Relaxed structures: KO

Films of KO with (110) faces were cut to different thicknesses. Each has the bulk's composition, and bare surfaces. The in-plane lattice was held at the bulk's, and all atoms relaxed.

KO (Cmce), relaxed in HSE06:
{"group": "Cmce", "cell": {"a": 6.729, "b": 6.994, "c": 6.494}, "sites": [["K", "8e", 0.25, 0.1595, 0.75], ["O", "8f", 0, 0.0854, 0.4324]]}

KO (Cmce), relaxed in PBEsol:
{"group": "Cmce", "cell": {"a": 6.664, "b": 6.913, "c": 6.421}, "sites": [["K", "8e", 0.25, 0.1595, 0.75], ["O", "8f", 0, 0.0869, 0.431]]}

KO (Cmce), relaxed in r2SCAN+D3(BJ)-ATM:
{"group": "Cmce", "cell": {"a": 6.67, "b": 6.921, "c": 6.412}, "sites": [["K", "8e", 0.25, 0.159, 0.75], ["O", "8f", 0, 0.0878, 0.4311]]}

The (110) surface of KO (Cmce), 4.8 Å film, relaxed in HSE06:
8
Lattice="6.4938 0 0 0 4.8526 0 0 0 16.2671" pbc="T T F"
K 1.427 4.408 6.556
O 0.53 2.028 6.759
K 4.89 0.66 7.207
O 6.141 2.905 7.573
O 2.894 4.642 8.694
K 1.643 2.034 9.06
O 3.777 0.666 9.508
K 4.674 3.138 9.711

The (110) surface of KO (Cmce), 4.8 Å film, relaxed in PBEsol:
8
Lattice="6.4213 0 0 0 4.8012 0 0 0 16.2671" pbc="T T F"
K 1.419 4.367 6.566
O 0.536 1.994 6.775
K 4.829 0.646 7.205
O 6.058 2.885 7.574
O 2.847 4.582 8.694
K 1.618 2.02 9.062
O 3.747 0.672 9.493
K 4.63 3.1 9.701

The (110) surface of KO (Cmce), 4.8 Å film, relaxed in r2SCAN:
8
Lattice="6.4511 0 0 0 4.8283 0 0 0 16.2671" pbc="T T F"
K 1.431 4.39 6.545
O 0.537 2.003 6.756
K 4.853 0.635 7.204
O 6.081 2.905 7.559
O 2.855 4.603 8.708
K 1.628 2.045 9.063
O 3.763 0.677 9.511
K 4.657 3.118 9.722

The (110) surface of KO (Cmce), 4.8 Å film, relaxed in r2SCAN+D3(BJ)-ATM:
8
Lattice="6.4122 0 0 0 4.8061 0 0 0 16.2671" pbc="T T F"
K 1.435 4.372 6.538
O 0.537 1.991 6.753
K 4.815 0.628 7.2
O 6.037 2.899 7.543
O 2.831 4.575 8.724
K 1.609 2.04 9.067
O 3.743 0.677 9.514
K 4.641 3.102 9.729

The (110) surface of KO (Cmce), 7.2 Å film, relaxed in HSE06:
12
Lattice="6.4938 0 0 0 4.8526 0 0 0 18.666" pbc="T T F"
K 1.378 4.402 6.432
O 0.469 1.991 6.636
K 4.877 0.602 7.371
O 6.068 2.915 7.378
K 1.64 2.147 8.94
O 2.812 4.619 8.892
K 4.854 3.063 9.726
O 3.681 0.591 9.774
O 0.426 2.295 11.288
K 1.617 4.607 11.295
O 6.024 3.219 12.03
K 5.116 0.808 12.234

The (110) surface of KO (Cmce), 7.2 Å film, relaxed in PBEsol:
12
Lattice="6.4213 0 0 0 4.8012 0 0 0 18.666" pbc="T T F"
K 1.388 4.365 6.464
O 0.483 1.963 6.66
K 4.833 0.591 7.391
O 5.997 2.898 7.396
K 1.622 2.127 8.949
O 2.771 4.562 8.892
K 4.799 3.027 9.717
O 3.65 0.593 9.774
O 0.424 2.256 11.27
K 1.588 4.564 11.275
O 5.939 3.191 12.006
K 5.034 0.79 12.202

The (110) surface of KO (Cmce), 7.2 Å film, relaxed in r2SCAN:
12
Lattice="6.4511 0 0 0 4.8283 0 0 0 18.666" pbc="T T F"
K 1.42 4.384 6.447
O 0.496 1.97 6.643
K 4.871 0.586 7.386
O 6.036 2.917 7.382
O 2.785 4.59 8.882
K 1.633 2.142 8.95
K 4.819 3.041 9.716
O 3.666 0.594 9.784
O 0.415 2.266 11.284
K 1.581 4.598 11.28
O 5.955 3.214 12.023
K 5.031 0.8 12.219

The (110) surface of KO (Cmce), 7.2 Å film, relaxed in r2SCAN+D3(BJ)-ATM:
12
Lattice="6.4122 0 0 0 4.8061 0 0 0 18.666" pbc="T T F"
K 1.428 4.366 6.447
O 0.499 1.961 6.641
K 4.838 0.582 7.381
O 5.998 2.91 7.374
O 2.765 4.566 8.885
K 1.617 2.133 8.953
K 4.795 3.027 9.713
O 3.648 0.594 9.781
O 0.415 2.25 11.292
K 1.575 4.578 11.285
O 5.914 3.199 12.025
K 4.984 0.794 12.219

The (110) surface of KO (Cmce), 9.6 Å film, relaxed in HSE06:
16
Lattice="6.4938 0 0 0 4.8526 0 0 0 21.065" pbc="T T F"
K 1.4 4.408 6.459
O 0.49 2.004 6.657
K 4.881 0.612 7.309
O 6.094 2.914 7.423
O 2.84 4.603 8.821
K 1.659 2.142 8.952
O 3.717 0.591 9.672
K 4.894 3.067 9.773
K 1.647 4.659 11.292
O 0.47 2.281 11.393
K 4.906 0.73 12.113
O 6.087 3.122 12.244
O 2.847 4.811 13.642
K 1.634 2.26 13.756
O 3.737 0.869 14.408
K 4.647 3.317 14.606

The (110) surface of KO (Cmce), 9.6 Å film, relaxed in PBEsol:
16
Lattice="6.4213 0 0 0 4.8012 0 0 0 21.065" pbc="T T F"
K 1.399 4.372 6.501
O 0.495 1.978 6.695
K 4.828 0.603 7.34
O 6.014 2.9 7.454
O 2.796 4.549 8.833
K 1.635 2.123 8.973
O 3.683 0.594 9.687
K 4.835 3.033 9.783
K 1.624 4.611 11.282
O 0.472 2.248 11.378
K 4.846 0.719 12.092
O 6.006 3.095 12.232
O 2.804 4.743 13.611
K 1.618 2.239 13.725
O 3.706 0.864 14.37
K 4.609 3.271 14.564

The (110) surface of KO (Cmce), 9.6 Å film, relaxed in r2SCAN:
16
Lattice="6.4511 0 0 0 4.8283 0 0 0 21.065" pbc="T T F"
K 1.417 4.388 6.471
O 0.498 1.982 6.668
K 4.854 0.595 7.324
O 6.043 2.916 7.433
O 2.807 4.571 8.821
K 1.639 2.133 8.965
O 3.695 0.598 9.687
K 4.852 3.048 9.784
K 1.626 4.638 11.281
O 0.47 2.261 11.378
K 4.864 0.725 12.1
O 6.032 3.116 12.244
O 2.817 4.771 13.632
K 1.629 2.263 13.741
O 3.724 0.876 14.397
K 4.642 3.298 14.594

The (110) surface of KO (Cmce), 9.6 Å film, relaxed in r2SCAN+D3(BJ)-ATM:
16
Lattice="6.4122 0 0 0 4.8061 0 0 0 21.065" pbc="T T F"
K 1.422 4.372 6.472
O 0.498 1.975 6.669
K 4.821 0.591 7.325
O 6.002 2.91 7.429
O 2.785 4.547 8.827
K 1.622 2.124 8.97
O 3.674 0.598 9.688
K 4.823 3.034 9.785
K 1.617 4.617 11.28
O 0.468 2.247 11.377
K 4.828 0.721 12.095
O 5.991 3.104 12.238
O 2.796 4.741 13.636
K 1.615 2.254 13.74
O 3.705 0.87 14.396
K 4.628 3.279 14.593
